Relaxed structures: IrPd3

Films of IrPd3 with (100) faces were cut to different thicknesses. Each has the bulk's composition, and bare surfaces. The in-plane lattice was held at the bulk's, and all atoms relaxed.

The (100) surface of IrPd3 (I4/mmm), 3.9 Å film, relaxed in r2SCAN:
8
Lattice="7.672 0 0 0 3.9062 0 0 0 14.9388" pbc="T T F"
Pd 0 1.953 6.095
Pd 2.24 0 6.53
Pd 5.432 0 6.53
Ir 3.836 1.953 7.128
Ir 0 0 7.81
Pd 1.596 1.953 8.409
Pd 6.076 1.953 8.409
Pd 3.836 0 8.844

The (100) surface of IrPd3 (I4/mmm), 3.9 Å film, relaxed in PBEsol:
8
Lattice="7.6409 0 0 0 3.8752 0 0 0 14.9388" pbc="T T F"
Pd 0 1.938 6.215
Pd 2.15 0 6.536
Pd 5.491 0 6.536
Ir 3.82 1.938 6.983
Ir 0 0 7.956
Pd 1.671 1.938 8.402
Pd 5.97 1.938 8.402
Pd 3.82 0 8.724

The (100) surface of IrPd3 (I4/mmm), 5.8 Å film, relaxed in r2SCAN:
12
Lattice="7.672 0 0 0 3.9062 0 0 0 16.8776" pbc="T T F"
Pd 1.987 0 6.474
Pd 5.685 0 6.474
Pd 0 1.953 6.537
Ir 3.836 1.953 6.623
Ir 0 0 8.439
Pd 3.836 0 8.439
Pd 1.909 1.953 8.439
Pd 5.763 1.953 8.439
Pd 0 1.953 10.341
Ir 3.836 1.953 10.254
Pd 1.987 0 10.404
Pd 5.685 0 10.404

The (100) surface of IrPd3 (I4/mmm), 5.8 Å film, relaxed in PBEsol:
12
Lattice="7.6409 0 0 0 3.8752 0 0 0 16.8776" pbc="T T F"
Pd 1.974 0 6.5
Pd 5.667 0 6.5
Pd 0 1.938 6.555
Ir 3.82 1.938 6.631
Ir 0 0 8.439
Pd 3.82 0 8.439
Pd 1.902 1.938 8.439
Pd 5.739 1.938 8.439
Ir 3.82 1.938 10.247
Pd 0 1.938 10.323
Pd 1.974 0 10.378
Pd 5.667 0 10.378

The (100) surface of IrPd3 (I4/mmm), 7.8 Å film, relaxed in r2SCAN:
16
Lattice="7.672 0 0 0 3.9062 0 0 0 18.8164" pbc="T T F"
Pd 2.032 0 6.472
Pd 5.64 0 6.472
Pd 0 1.953 6.483
Ir 3.836 1.953 6.668
Ir 0 0 8.353
Pd 1.908 1.953 8.416
Pd 5.764 1.953 8.416
Pd 3.836 0 8.54
Pd 0 1.953 10.277
Pd 1.928 0 10.401
Pd 5.744 0 10.401
Ir 3.836 1.953 10.464
Ir 0 0 12.148
Pd 3.836 0 12.333
Pd 1.804 1.953 12.344
Pd 5.868 1.953 12.344

The (100) surface of IrPd3 (I4/mmm), 7.8 Å film, relaxed in PBEsol:
16
Lattice="7.6409 0 0 0 3.8752 0 0 0 18.8164" pbc="T T F"
Pd 2.011 0 6.508
Pd 5.63 0 6.508
Pd 0 1.938 6.512
Ir 3.82 1.938 6.679
Ir 0 0 8.369
Pd 1.899 1.938 8.428
Pd 5.742 1.938 8.428
Pd 3.82 0 8.531
Pd 0 1.938 10.285
Pd 1.922 0 10.388
Pd 5.719 0 10.388
Ir 3.82 1.938 10.447
Ir 0 0 12.137
Pd 3.82 0 12.304
Pd 1.81 1.938 12.309
Pd 5.831 1.938 12.309
